Computed properties of TiTaWPt (F-43m)

TiTaWPt was derived from TiTaWAl (F-43m) by replacing Al by Pt.

Structure relaxed by r2SCAN in our DFT code. Relaxed separately: the hybrid HSE06 (our DFT code).

Computing times, on virtual CPUs of a shared AMD EPYC server
Method | k-points | One run
r2SCAN (our DFT code) | 11×11×11 | 25 s on 1 CPU
SCAN+rVV10 (VASP) | 11×11×11 | not given
rSCAN (GPAW) | 11×11×11 | not given
HSE06 (our DFT code) | 9×9×9 | 31 s on 4 CPUs
One run is the wall time to compute the 4-atom cell from scratch, at fixed geometry with those k-points, plus any analysis of its bands, orbitals and charges, which differs between methods.

The plasma energy is the unscreened one, from the bands' slopes on the Fermi surface, which was sampled on a fine grid of its own, and not on the k-mesh. It is not the plasmon's energy, which is shifted by transitions between bands. Among metals that have been measured, Drude fits to optical data mostly come within 10% of such values for simple and noble metals. They are up to about 40% lower for transition metals and their compounds, and lower still for strongly correlated ones. Spin-orbit coupling can matter with Pt, Ta and W: in tests on metals with 5d elements, it lowered the plasma energy by 5% typically and 17% at most. The resistivity is only the part that phonons cause in a perfect, ordered crystal, by the Boltzmann equation with harmonic phonons and no thermal expansion. In tests, half of 74 compounds measured 1.1 to 2 times r2SCAN's value, or 1.2 to 2.1 times PBEsol's, in part from their defects. A quarter measured more, carbides often several times as much, and a few about a third less than was computed. Spin-orbit coupling is left out, and can matter with Pt or Ta or W: in tests with Ta, W, Re, Ir and Pt, leaving it out put the resistivity 4 to 36% low. HSE06 tends to make a metal's bands too wide and its moments too large, so a GGA is often nearer to measurement.

The crystal is cubic (F-43m). Its primitive cell in JSON:
{"lattice_angstrom": [[0.0, 3.1829, 3.1829], [3.1829, 0.0, 3.1829], [3.1829, 3.1829, 0.0]], "species": ["Pt", "Ti", "Ta", "W"], "fractional": [[0.25, 0.25, 0.25], [0.0, 0.0, 0.0], [0.5, 0.5, 0.5], [0.75, 0.75, 0.75]]}

Property | Method and value
Formation energy (eV/atom) | r2SCAN gives −0.407, HSE06 gives −0.419
Volume per atom (Å³) | r2SCAN gives 16.12, HSE06 gives 16.04
Resistivity from phonons at 300 K (mean over directions), in μΩ cm | r2SCAN gives 31.0
Drude plasma energy (mean over directions), in eV | r2SCAN gives 4.80

It has no band gap in r2SCAN. It has none in HSE06 either. SCAN+rVV10 in the program VASP disagrees on the formation energy, giving −0.552 eV/atom.

At 0 K, r2SCAN finds no imaginary vibration in a supercell of 256 atoms.